Relaxed structures: K3BiAs6Se12

One point defect at a time was put into K3BiAs6Se12: K vacancy (12-fold site); Se interstitial. The perfect cell has 44 atoms. Its lattice was held, and the atoms relaxed.

A neutral K vacancy (12-fold site) in K3BiAs6Se12 (P-3), 44-atom cell, relaxed in r2SCAN:
{"group": "P3", "cell": {"a": 9.842, "c": 15.782}, "sites": [["As", "3d", 0.1567, 0.4505, 0.3151], ["As", "3d", 0.1591, 0.4536, 0.8143], ["As", "3d", 0.4516, 0.2914, 0.1877], ["As", "3d", 0.4521, 0.2946, 0.6828], ["Bi", "1a", 0, 0, 0.2495], ["Bi", "1a", 0, 0, 0.7493], ["K", "1a", 0, 0, 0.4997], ["K", "1a", 0, 0, 0.9994], ["K", "1b", "1/3", "2/3", 0.58], ["K", "1c", "2/3", "1/3", 0.4153], ["K", "1c", "2/3", "1/3", 0.9262], ["Se", "3d", 0.0524, 0.7884, 0.1432], ["Se", "3d", 0.0564, 0.7865, 0.6385], ["Se", "3d", 0.0943, 0.623, 0.8964], ["Se", "3d", 0.095, 0.6234, 0.3982], ["Se", "3d", 0.2696, 0.0561, 0.8576], ["Se", "3d", 0.2706, 0.056, 0.3629], ["Se", "3d", 0.4707, 0.0911, 0.1065], ["Se", "3d", 0.4713, 0.095, 0.5995]]}

A neutral K vacancy (12-fold site) in K3BiAs6Se12 (P-3), 44-atom cell, relaxed in PBEsol:
{"group": "P3", "cell": {"a": 9.66, "c": 15.208}, "sites": [["As", "3d", 0.1558, 0.4486, 0.2976], ["As", "3d", 0.1569, 0.4539, 0.8023], ["As", "3d", 0.4504, 0.2931, 0.2026], ["As", "3d", 0.4512, 0.2955, 0.6966], ["Bi", "1a", 0, 0, 0.2493], ["Bi", "1a", 0, 0, 0.7486], ["K", "1a", 0, 0, 0.4993], ["K", "1a", 0, 0, 0.9987], ["K", "1b", "1/3", "2/3", 0.5643], ["K", "1c", "2/3", "1/3", 0.4319], ["K", "1c", "2/3", "1/3", 0.9397], ["Se", "3d", 0.0637, 0.7858, 0.1456], ["Se", "3d", 0.0663, 0.7862, 0.6419], ["Se", "3d", 0.0905, 0.6267, 0.3867], ["Se", "3d", 0.0915, 0.6288, 0.89], ["Se", "3d", 0.2799, 0.064, 0.3579], ["Se", "3d", 0.2824, 0.068, 0.8541], ["Se", "3d", 0.4612, 0.0876, 0.1156], ["Se", "3d", 0.4627, 0.0909, 0.6077]]}

A neutral Se interstitial in K3BiAs6Se12 (P-3), 44-atom cell, relaxed in r2SCAN:
45
Lattice="9.8418 0 0 -4.9209 8.5233 0 0 0 15.7816" pbc="T T T"
K -0.076 5.721 1.18
Se 3.985 0.851 1.351
Se 3.467 4.583 1.381
Se 6.944 3.198 1.554
Se 0.619 2.443 1.998
Se -3.428 6.731 2.109
Se 2.322 8.002 2.161
As 2.861 2.584 2.661
As 5.93 1.336 2.793
As 5.446 4.694 2.799
Bi 9.701 0.087 3.745
As -1.335 7.208 4.695
As -0.944 3.791 4.877
As 1.877 5.998 5.036
Se 7.764 1.757 5.34
Se 2.285 0.506 5.437
Se 4.165 6.419 5.456
Se -2.36 5.419 5.998
Se 0.593 7.751 6.118
K 4.921 2.792 6.718
Se 0.309 3.047 6.766
Se 2.156 4.566 6.974
K -4.854 8.458 7.853
K -0.071 5.743 9.226
Se 4.213 0.813 9.483
Se 7.14 3.183 9.497
Se 3.684 4.523 9.876
Se 2.605 7.996 10.069
Se 0.906 2.306 10.19
Se -3.237 6.664 10.181
As 6.242 1.305 10.77
As 3.119 2.418 10.972
As 5.815 4.603 11.009
Bi -4.866 8.498 11.836
As -0.634 3.875 12.812
As 1.95 6.011 12.826
As -1.2 7.178 12.892
Se 8.241 1.838 13.468
Se 4.184 6.202 13.537
Se 2.366 0.425 13.627
Se 1.424 3.999 14.117
Se -2.081 5.306 14.183
Se 0.816 7.715 14.188
K 4.943 2.835 14.427
K 9.66 0.004 15.734

A neutral Se interstitial in K3BiAs6Se12 (P-3), 44-atom cell, relaxed in PBEsol:
45
Lattice="9.6597 0 0 -4.8299 8.3656 0 0 0 15.2077" pbc="T T T"
K -0.064 5.606 0.977
Se 3.841 0.773 1.335
Se 3.431 4.539 1.399
Se 6.904 3.062 1.541
Se 0.569 2.486 2.041
Se -3.236 6.594 2.054
Se 2.242 7.699 2.143
As 2.847 2.518 2.704
As 5.833 1.257 2.819
As 5.401 4.583 2.833
Bi 9.554 0.056 3.628
As -1.303 7.099 4.39
As -0.93 3.712 4.538
As 1.831 5.881 4.695
Se 7.553 1.689 5.123
Se 2.257 0.569 5.235
Se 4.16 6.135 5.21
Se -2.345 5.349 5.732
Se 0.646 7.655 5.847
Se 0.266 2.926 6.468
K 4.864 2.746 6.655
Se 2.133 4.429 6.666
K 4.83 8.211 7.585
K -0.114 5.659 8.691
Se 4.04 0.775 9.244
Se 7.042 3.099 9.265
Se 3.602 4.551 9.46
Se 0.781 2.381 9.808
Se 2.452 7.764 9.818
Se -3.078 6.554 9.883
As 6.078 1.299 10.583
As 2.998 2.46 10.669
As 5.645 4.547 10.761
Bi 0.042 0.011 11.4
As -0.606 3.815 12.203
As 1.938 5.905 12.225
As -1.157 7.072 12.242
Se 2.401 0.55 13.04
Se 7.991 1.822 12.951
Se 4.179 6.033 13.023
Se 1.408 3.868 13.575
Se -2.1 5.266 13.577
Se 0.868 7.628 13.603
K 4.857 2.794 14.023
K 9.515 0.046 15.172
